Relaxed structures: GaAlAsSb

In GaAlAsSb, every As atom was replaced by N or P. Each began in the structure of GaAlAsSb, and the atoms and the lattice relaxed within its symmetry.

GaAlNSb (P3m1), unstable to distortion according to a learned potential, relaxed in PBE (VASP):
{"group": "P3m1", "cell": {"a": 3.16, "c": 16.705}, "sites": [["Al", "1a", 0, 0, 0.2686], ["Al", "1c", "2/3", "1/3", 0.1172], ["Ga", "1a", 0, 0, 0.7794], ["Ga", "1c", "2/3", "1/3", 0.4249], ["N", "1a", 0, 0, 0.3818], ["N", "1c", "2/3", "1/3", 0.2323], ["Sb", "1a", 0, 0, 0.9553], ["Sb", "1c", "2/3", "1/3", 0.5884]]}
